Relaxed structures: FePtPdNi

In FePtPdNi, every Fe atom was replaced by Mn, Co or Ru. Each began in the structure of FePtPdNi, and the atoms and the lattice relaxed within its symmetry.

FePtPdNi (Pmmm), spin-polarized, relaxed in vdW-DF-cx (SIESTA):
{"group": "Pmmm", "cell": {"a": 3.619, "b": 3.808, "c": 3.829}, "sites": [["Fe", "1a", 0, 0, 0], ["Ni", "1g", 0, 0.5, 0.5], ["Pd", "1d", 0.5, 0, 0.5], ["Pt", "1f", 0.5, 0.5, 0]]}

MnPtPdNi (Pmmm), spin-polarized, relaxed in vdW-DF-cx (SIESTA):
{"group": "Pmmm", "cell": {"a": 3.676, "b": 3.805, "c": 3.829}, "sites": [["Mn", "1a", 0, 0, 0], ["Ni", "1g", 0, 0.5, 0.5], ["Pd", "1d", 0.5, 0, 0.5], ["Pt", "1f", 0.5, 0.5, 0]]}

CoPtPdNi (Pmmm), spin-polarized, relaxed in vdW-DF-cx (SIESTA):
{"group": "Pmmm", "cell": {"a": 3.606, "b": 3.773, "c": 3.793}, "sites": [["Co", "1a", 0, 0, 0], ["Ni", "1g", 0, 0.5, 0.5], ["Pd", "1d", 0.5, 0, 0.5], ["Pt", "1f", 0.5, 0.5, 0]]}

RuPtPdNi (Pmmm), relaxed in vdW-DF-cx (SIESTA):
{"group": "Pmmm", "cell": {"a": 3.773, "b": 3.781, "c": 3.793}, "sites": [["Ni", "1f", 0.5, 0.5, 0], ["Pd", "1d", 0.5, 0, 0.5], ["Pt", "1g", 0, 0.5, 0.5], ["Ru", "1a", 0, 0, 0]]}

RuPtPdNi (Pmmm), held on the lattice of FePtPdNi, spin-polarized, relaxed in PBEsol (VASP):
{"group": "Pmmm", "cell": {"a": 3.617, "b": 3.788, "c": 3.809}, "sites": [["Ni", "1g", 0, 0.5, 0.5], ["Pd", "1d", 0.5, 0, 0.5], ["Pt", "1f", 0.5, 0.5, 0], ["Ru", "1a", 0, 0, 0]]}

RuPtPdNi (Pmmm), held on the lattice of FePtPdNi, spin-polarized, relaxed in vdW-DF-cx (SIESTA):
{"group": "Pmmm", "cell": {"a": 3.62, "b": 3.808, "c": 3.828}, "sites": [["Ni", "1g", 0, 0.5, 0.5], ["Pd", "1d", 0.5, 0, 0.5], ["Pt", "1f", 0.5, 0.5, 0], ["Ru", "1a", 0, 0, 0]]}
